Relaxed structures: MgIr2Sn2

In MgIr2Sn2, every Mg atom was replaced by Zn or Cd. Each began in the structure of MgIr2Sn2, and the atoms and the lattice relaxed within its symmetry.

MgIr2Sn2 (P-3m1), relaxed in MS0 (VASP):
{"group": "P-3m1", "cell": {"a": 4.448, "c": 5.389}, "sites": [["Ir", "2d", "1/3", "2/3", 0.1716], ["Mg", "1a", 0, 0, 0], ["Sn", "2d", "1/3", "2/3", 0.6658]]}

MgIr2Sn2 (P-3m1), relaxed in r2SCAN+D3(BJ)-ATM (our DFT code):
{"group": "P-3m1", "cell": {"a": 4.453, "c": 5.423}, "sites": [["Ir", "2d", "1/3", "2/3", 0.173], ["Mg", "1a", 0, 0, 0], ["Sn", "2d", "1/3", "2/3", 0.6649]]}

MgIr2Sn2 (P-3m1), relaxed in HISS (our DFT code):
{"group": "P-3m1", "cell": {"a": 4.448, "c": 5.366}, "sites": [["Ir", "2d", "1/3", "2/3", 0.1702], ["Mg", "1a", 0, 0, 0], ["Sn", "2d", "1/3", "2/3", 0.6632]]}

ZnIr2Sn2 (P-3m1), relaxed in MS0 (VASP):
{"group": "P-3m1", "cell": {"a": 4.335, "c": 5.441}, "sites": [["Ir", "2d", "1/3", "2/3", 0.1632], ["Sn", "2d", "1/3", "2/3", 0.6604], ["Zn", "1a", 0, 0, 0]]}

ZnIr2Sn2 (P-3m1), relaxed in r2SCAN+D3(BJ)-ATM (our DFT code):
{"group": "P-3m1", "cell": {"a": 4.347, "c": 5.479}, "sites": [["Ir", "2d", "1/3", "2/3", 0.1668], ["Sn", "2d", "1/3", "2/3", 0.661], ["Zn", "1a", 0, 0, 0]]}

CdIr2Sn2 (P-3m1), relaxed in PBEsol (our DFT code):
{"group": "P-3m1", "cell": {"a": 4.502, "c": 5.452}, "sites": [["Cd", "1a", 0, 0, 0], ["Ir", "2d", "1/3", "2/3", 0.1775], ["Sn", "2d", "1/3", "2/3", 0.6651]]}

CdIr2Sn2 (P-3m1), relaxed in MS0 (VASP):
{"group": "P-3m1", "cell": {"a": 4.5, "c": 5.419}, "sites": [["Cd", "1a", 0, 0, 0], ["Ir", "2d", "1/3", "2/3", 0.1776], ["Sn", "2d", "1/3", "2/3", 0.6662]]}

CdIr2Sn2 (P-3m1), relaxed in r2SCAN+D3(BJ)-ATM (our DFT code):
{"group": "P-3m1", "cell": {"a": 4.501, "c": 5.477}, "sites": [["Cd", "1a", 0, 0, 0], ["Ir", "2d", "1/3", "2/3", 0.1815], ["Sn", "2d", "1/3", "2/3", 0.6659]]}

CdIr2Sn2 (P-3m1), relaxed in HISS (our DFT code):
{"group": "P-3m1", "cell": {"a": 4.501, "c": 5.412}, "sites": [["Cd", "1a", 0, 0, 0], ["Ir", "2d", "1/3", "2/3", 0.1788], ["Sn", "2d", "1/3", "2/3", 0.6645]]}

CdIr2Sn2 (P-3m1), relaxed in HSE06 (our DFT code):
{"group": "P-3m1", "cell": {"a": 4.518, "c": 5.443}, "sites": [["Cd", "1a", 0, 0, 0], ["Ir", "2d", "1/3", "2/3", 0.1794], ["Sn", "2d", "1/3", "2/3", 0.6651]]}

ZnIr2Sn2 (P-3m1), held on the lattice of MgIr2Sn2, relaxed in MS0 (VASP):
{"group": "P-3m1", "cell": {"a": 4.448, "c": 5.388}, "sites": [["Ir", "2d", "1/3", "2/3", 0.1638], ["Sn", "2d", "1/3", "2/3", 0.663], ["Zn", "1a", 0, 0, 0]]}

ZnIr2Sn2 (P-3m1), held on the lattice of MgIr2Sn2, relaxed in r2SCAN+D3(BJ)-ATM (our DFT code):
{"group": "P-3m1", "cell": {"a": 4.453, "c": 5.423}, "sites": [["Ir", "2d", "1/3", "2/3", 0.1673], ["Sn", "2d", "1/3", "2/3", 0.6634], ["Zn", "1a", 0, 0, 0]]}
